Relaxed structures: KInW2O8

One point defect at a time was put into KInW2O8: O interstitial; He interstitial; H interstitial. The perfect cell has 36 atoms. Its lattice was held, and the atoms relaxed.

KInW2O8 (P-3m1), relaxed in HSE06:
{"group": "P-3m1", "cell": {"a": 5.866, "c": 7.382}, "sites": [["In", "1a", 0, 0, 0], ["K", "1b", 0, 0, 0.5], ["O", "2d", "1/3", "2/3", 0.4844], ["O", "6i", 0.1666, 0.3332, 0.1756], ["W", "2d", "1/3", "2/3", 0.2505]]}

A neutral O interstitial in KInW2O8 (P-3m1), 36-atom cell, relaxed in HSE06:
37
Lattice="-2.9328 -5.0797 7.3824 5.8656 0 7.3824 -2.9328 5.0797 7.3824" pbc="T T T"
K 0.085 0.051 3.667
O 0.088 -1.765 6.098
O -1.41 0.78 6.088
O 1.524 0.819 6.072
In 0.07 -0.038 7.38
In -2.862 5.014 7.372
O -2.843 -3.412 8.582
O 1.585 -0.905 8.584
O -1.37 4.189 8.646
O -1.35 -0.907 8.707
O 4.498 -0.88 8.708
O 0.1 1.64 8.694
W -2.836 -1.752 9.221
W 3.018 -1.726 9.238
W 0.081 3.338 9.238
O -2.86 -1.885 10.941
O 2.89 -1.629 10.957
O -3.403 2.073 11.046
O 0.062 3.381 10.963
K 0.241 -0.137 11.051
O -2.245 1.177 11.129
O 0.084 -3.394 11.203
O 2.976 1.628 11.192
W 0.072 -3.419 12.928
W 2.994 1.639 12.917
W -2.869 1.651 12.878
O -4.293 0.779 13.442
O 1.535 -4.287 13.466
O 0.078 -1.73 13.499
O 1.519 0.817 13.482
O 3.01 3.339 13.453
O -1.472 0.859 13.649
In 0.074 -0.031 14.799
O -1.366 -0.912 16.095
O 1.569 -0.872 16.079
O 0.099 1.64 16.131
K -0.005 -0.053 18.441

A neutral O interstitial in KInW2O8 (P-3m1), 36-atom cell, relaxed in PBEsol:
37
Lattice="-2.9285 -5.0722 7.2336 5.8569 0 7.2336 -2.9285 5.0722 7.2336" pbc="T T T"
K 0.087 0.064 3.598
O -1.387 0.763 5.925
O 1.526 0.806 5.927
O 0.104 -1.759 5.951
In 0.075 -0.045 7.237
In -2.856 5.004 7.231
O -2.851 -3.408 8.444
O 1.573 -0.891 8.472
O 0.095 1.628 8.549
O -1.39 4.189 8.536
O -1.334 -0.904 8.576
O 4.494 -0.867 8.57
W -2.835 -1.742 9.089
W 3.015 -1.727 9.11
W 0.079 3.331 9.102
O -3.471 2.103 10.746
O -2.857 -1.885 10.823
O 2.891 -1.641 10.845
K 0.228 -0.114 10.843
O -2.298 1.182 10.772
O 0.079 3.357 10.841
O 0.078 -3.398 10.885
O 2.979 1.621 10.873
W 0.081 -3.419 12.624
W -2.866 1.647 12.557
W 3.003 1.634 12.611
O 3.026 3.343 13.149
O 1.556 -4.293 13.151
O 0.093 -1.721 13.194
O -4.278 0.765 13.164
O 1.52 0.812 13.182
O -1.436 0.839 13.278
In 0.074 -0.03 14.494
O -1.366 -0.899 15.794
O 1.555 -0.851 15.802
O 0.076 1.629 15.828
K 0.009 -0.053 18.073

A neutral O interstitial in KInW2O8 (P-3m1), 36-atom cell, relaxed in r2SCAN:
37
Lattice="-2.9267 -5.0693 7.2009 5.8535 0 7.2009 -2.9267 5.0693 7.2009" pbc="T T T"
K 0.088 0.049 3.585
O 0.12 -1.767 5.917
O -1.386 0.759 5.891
O 1.535 0.805 5.899
In 0.078 -0.046 7.201
In -2.855 5.004 7.202
O -2.854 -3.404 8.417
O 1.568 -0.889 8.443
O -1.338 -0.91 8.532
O 4.479 -0.866 8.53
O 0.091 1.633 8.508
O -1.39 4.184 8.506
W -2.834 -1.74 9.061
W 3.006 -1.723 9.081
W 0.076 3.329 9.073
O -2.305 1.18 10.696
O -3.48 2.104 10.685
O 0.077 -3.393 10.819
O -2.85 -1.874 10.793
O 2.886 -1.635 10.814
K 0.204 -0.103 10.803
O 2.975 1.631 10.81
O 0.076 3.348 10.81
W -2.858 1.643 12.488
W 3.004 1.634 12.545
W 0.085 -3.417 12.555
O 1.559 -4.287 13.084
O 0.096 -1.726 13.137
O -4.263 0.767 13.107
O 1.526 0.816 13.125
O 3.033 3.336 13.095
O -1.425 0.831 13.192
In 0.074 -0.029 14.431
O -1.373 -0.899 15.725
O 1.557 -0.849 15.737
O 0.066 1.635 15.758
K 0.027 -0.061 17.996

A neutral He interstitial in KInW2O8 (P-3m1), 36-atom cell, relaxed in HSE06:
{"group": "R3", "cell": {"a": 10.159, "c": 22.147}, "sites": [["He", "3a", 0, 0, 0.7194], ["In", "9b", 0.0008, 0.3338, 0.333], ["K", "9b", 0.0001, 0.3342, 0.4998], ["O", "3a", 0, 0, 0.1716], ["O", "3a", 0, 0, 0.5044], ["O", "3a", 0, 0, 0.8389], ["O", "9b", 0.0001, 0.1669, 0.6072], ["O", "9b", 0.0001, 0.6672, 0.1611], ["O", "9b", 0.0003, 0.4993, 0.725], ["O", "9b", 0.0003, 0.1669, 0.2745], ["O", "9b", 0.0004, 0.1671, 0.9416], ["O", "9b", 0.0009, 0.5007, 0.0582], ["O", "9b", 0.1664, 0.833, 0.7248], ["W", "3a", 0, 0, 0.2496], ["W", "3a", 0, 0, 0.5823], ["W", "3a", 0, 0, 0.9168], ["W", "9b", 0, 0.666, 0.7499]]}

A neutral He interstitial in KInW2O8 (P-3m1), 36-atom cell, relaxed in PBEsol:
{"group": "R3", "cell": {"a": 10.144, "c": 21.701}, "sites": [["He", "3a", 0, 0, 0.7152], ["In", "9b", 0.001, 0.3339, 0.3331], ["K", "9b", 0.0001, 0.3344, 0.4999], ["O", "3a", 0, 0, 0.1672], ["O", "3a", 0, 0, 0.4999], ["O", "3a", 0, 0, 0.8347], ["O", "9b", 0, 0.4981, 0.7268], ["O", "9b", 0.0001, 0.1681, 0.9401], ["O", "9b", 0.0003, 0.168, 0.2729], ["O", "9b", 0.0003, 0.6676, 0.1658], ["O", "9b", 0.0004, 0.4992, 0.0602], ["O", "9b", 0.1653, 0.4985, 0.2721], ["O", "9b", 0.1659, 0.3334, 0.7266], ["W", "3a", 0, 0, 0.2474], ["W", "3a", 0, 0, 0.58], ["W", "3a", 0, 0, 0.9148], ["W", "9b", 0.0001, 0.666, 0.7523]]}

A neutral He interstitial in KInW2O8 (P-3m1), 36-atom cell, relaxed in r2SCAN:
{"group": "R3", "cell": {"a": 10.139, "c": 21.603}, "sites": [["He", "3a", 0, 0, 0.0476], ["In", "9b", 0.0011, 0.3339, 0.6665], ["K", "9b", 0.0003, 0.3348, 0.8332], ["O", "3a", 0, 0, 0.1674], ["O", "3a", 0, 0, 0.4998], ["O", "3a", 0, 0, 0.8324], ["O", "9b", 0.0001, 0.1675, 0.6061], ["O", "9b", 0.0002, 0.6676, 0.4999], ["O", "9b", 0.1653, 0.3336, 0.3936], ["O", "9b", 0.1658, 0.499, 0.94], ["O", "9b", 0.1659, 0.4989, 0.6053], ["O", "9b", 0.1662, 0.3334, 0.7271], ["O", "9b", 0.1664, 0.3335, 0.0601], ["W", "3a", 0, 0, 0.2477], ["W", "3a", 0, 0, 0.5802], ["W", "3a", 0, 0, 0.9128], ["W", "9b", 0.0001, 0.666, 0.0862]]}

A neutral H interstitial in KInW2O8 (P-3m1), 36-atom cell, spin-polarized, relaxed in HSE06:
37
Lattice="-2.9328 -5.0797 7.3824 5.8656 0 7.3824 -2.9328 5.0797 7.3824" pbc="T T T"
K -0.108 -0.07 3.706
O 0.008 -1.652 6.127
O 1.438 0.871 6.18
O -1.517 0.856 6.261
In -0.003 0.032 7.509
O -1.522 4.074 8.605
O -2.999 -3.508 8.747
O -1.45 -1.032 8.668
O 1.471 -1 8.657
O 4.39 -0.949 8.657
O 0.024 1.504 9.017
W 0.018 3.354 9.115
W -2.97 -1.78 9.196
W 2.941 -1.815 9.218
O 2.909 -1.815 10.946
O -3.03 -1.647 10.92
K -0.031 -0.444 10.995
O 0.1 3.234 11.029
O -0.101 -3.506 11.189
O 3.17 1.594 11.183
O -3.072 1.784 11.22
H 0.103 2.36 11.435
W -0.023 -3.452 12.915
W -2.959 1.742 12.942
W 2.964 1.678 12.894
O 1.42 0.876 13.311
O 0.04 -1.731 13.369
O -1.451 0.884 13.378
O 2.924 3.397 13.366
O 1.452 -4.293 13.455
O -4.389 0.875 13.559
In 0.015 -0.026 14.645
In 2.909 5.023 14.756
O -1.434 -0.989 15.86
O 1.503 -0.904 15.904
O 0.023 1.568 16.046
K 0.169 -0.015 18.437

A neutral H interstitial in KInW2O8 (P-3m1), 36-atom cell, spin-polarized, relaxed in PBEsol:
37
Lattice="-2.9285 -5.0722 7.2336 5.8569 0 7.2336 -2.9285 5.0722 7.2336" pbc="T T T"
K -0.121 -0.075 3.636
O 0.011 -1.653 5.983
O 1.451 0.823 6.01
O -1.487 0.849 6.073
In 0.002 0.035 7.352
O -1.481 -1 8.488
O 4.36 -0.902 8.503
O -1.556 4.045 8.487
O -2.993 -3.51 8.596
O 1.425 -0.997 8.553
O 0.025 1.499 8.879
W 0.006 3.349 8.986
W -2.983 -1.774 9.051
W 2.927 -1.798 9.084
O 2.927 -1.809 10.826
O -2.993 -1.643 10.79
K -0.116 -0.446 10.789
O 3.183 1.617 10.848
O -0.096 -3.462 10.869
O -3.091 1.791 10.897
O 0.143 3.199 10.891
H 0.213 2.306 11.307
W -0.008 -3.454 12.609
W -2.945 1.731 12.63
W 2.969 1.673 12.572
O 1.419 0.849 12.979
O -1.41 0.878 13.025
O 1.49 -4.295 13.111
O 0.037 -1.739 13.111
O 2.916 3.391 13.069
O -4.363 0.839 13.261
In 0.013 -0.012 14.347
In 2.906 5.014 14.455
O -1.479 -0.919 15.561
O 1.447 -0.9 15.651
O 0.026 1.574 15.746
K 0.156 -0.003 18.06
